Relaxed structures: GeSi3O8

A uniaxial stress strained GeSi3O8 along [001]. Positive strain is tensile. Indices refer to the conventional cell of the ordered crystal (C2). On the tetragonal axes of the simpler crystal in which Si and Ge aren't told apart, [001] is of the type <001>. The atoms and the rest of the lattice relaxed, so that the only stress is the imposed one.

GeSi3O8 (C2), -1% uniaxial strain along [001], relaxed in PBEsol (VASP):
{"group": "C2", "cell": {"a": 7.112, "b": 7.106, "c": 6.94, "beta": 90.27}, "sites": [["Ge", "2a", 0, 0.6936, 0], ["O", "4c", 0.0502, 0.827, 0.7963], ["O", "4c", 0.0692, 0.1802, 0.6802], ["O", "4c", 0.1698, 0.4421, 0.4277], ["O", "4c", 0.1912, 0.5494, 0.0551], ["Si", "2b", 0, 0.3082, 0.5], ["Si", "4c", 0.1928, 0.0003, 0.7481]]}

GeSi3O8 (C2), -2% uniaxial strain along [001], relaxed in PBEsol (VASP):
{"group": "C2", "cell": {"a": 7.109, "b": 7.102, "c": 6.87, "beta": 90.28}, "sites": [["Ge", "2a", 0, 0.6919, 0], ["O", "4c", 0.0487, 0.8262, 0.7944], ["O", "4c", 0.0674, 0.1812, 0.6824], ["O", "4c", 0.1709, 0.4439, 0.4297], ["O", "4c", 0.192, 0.5476, 0.0529], ["Si", "2b", 0, 0.3097, 0.5], ["Si", "4c", 0.1912, 0.0003, 0.7482]]}

GeSi3O8 (C2), -3% uniaxial strain along [001], relaxed in PBEsol (VASP):
{"group": "C2", "cell": {"a": 7.107, "b": 7.1, "c": 6.8, "beta": 90.28}, "sites": [["Ge", "2a", 0, 0.6902, 0], ["O", "4c", 0.0473, 0.8255, 0.7925], ["O", "4c", 0.0657, 0.1821, 0.6846], ["O", "4c", 0.1719, 0.4456, 0.4317], ["O", "4c", 0.1927, 0.5459, 0.0507], ["Si", "2b", 0, 0.3112, 0.5], ["Si", "4c", 0.1897, 0.0003, 0.7482]]}

GeSi3O8 (C2), -3% uniaxial strain along [001], other dimensions held, relaxed in PBEsol (VASP):
{"group": "C2", "cell": {"a": 7.114, "b": 7.109, "c": 6.8, "beta": 90.25}, "sites": [["Ge", "2a", 0, 0.6905, 0], ["O", "4c", 0.0477, 0.8259, 0.7928], ["O", "4c", 0.0662, 0.1817, 0.6843], ["O", "4c", 0.1715, 0.4451, 0.4312], ["O", "4c", 0.1925, 0.5464, 0.0508], ["Si", "2b", 0, 0.3107, 0.5], ["Si", "4c", 0.1901, 0.0003, 0.7483]]}
